Relaxed structures: La2LuScO6

One point defect at a time was put into La2LuScO6: O vacancy (site 1 of 6); O vacancy (site 4 of 6). The perfect cell has 30 atoms. Its lattice was held, and the atoms relaxed.

A neutral O vacancy (site 1 of 6) in La2LuScO6 (Pm), 30-atom cell, relaxed in PBEsol:
29
Lattice="0.8982 -4.0047 6.161 6.6018 4.0047 0.8026 -5.7036 4.0047 5.3584" pbc="T T T"
O 4.339 3.977 1.664
Lu 4.866 2 2.16
O -1.768 1.998 3.449
O 1.243 0.087 3.492
O 1.242 3.931 3.478
O 4.807 2.014 4.257
La -0.906 0.011 4.568
La -0.92 4.006 4.573
La 2.29 2.012 4.74
La 2.286 6.003 4.659
O -3.555 3.98 5.103
La 5.687 -0.011 5.373
O 0.16 -2.005 5.612
O 0.155 2.023 5.648
O 0.158 5.992 5.602
O 3.037 0 5.923
O 3.032 4.025 5.936
O -1.345 0.001 7.002
O -1.394 4.037 7.028
Sc -3.442 3.959 7.088
Lu -0.876 -2.009 7.507
Lu -0.909 2.015 7.515
O -3.046 2.001 7.555
Sc 3.186 0.033 7.893
Sc 3.198 4.01 7.916
O 3.571 2.003 8.329
O -0.861 1.997 9.605
O 2.112 3.993 9.678
La -3.413 1.994 10.059

A neutral O vacancy (site 4 of 6) in La2LuScO6 (Pm), 30-atom cell, relaxed in PBEsol:
29
Lattice="0.8982 -4.0047 6.161 6.6018 4.0047 0.8026 -5.7036 4.0047 5.3584" pbc="T T T"
O 4.358 4.014 1.683
Lu 4.84 1.976 2.137
O 2.669 1.982 2.154
O -1.784 2.005 3.423
O 1.273 0.003 3.537
O 1.317 3.989 3.611
O 4.774 2.025 4.26
La -0.833 -0.005 4.496
La 2.266 1.921 4.634
La -0.879 3.995 4.567
La 2.232 6.091 4.663
O -3.553 3.994 5.123
La 5.65 0.011 5.386
O 0.171 -1.991 5.629
O 0.152 1.949 5.559
O 0.109 6.057 5.575
O 3.068 -0.008 5.952
O -1.446 0.016 6.852
O -1.351 3.981 6.962
Sc -3.384 3.974 7.095
Lu -0.943 -1.957 7.481
Lu -0.867 1.983 7.475
O -3.024 1.999 7.613
Sc 3.218 -0.001 7.946
Sc 3.128 4.041 8.053
O 3.518 2.03 8.363
O -0.85 1.979 9.585
O 2.118 4.024 9.766
La -3.376 1.997 10.084
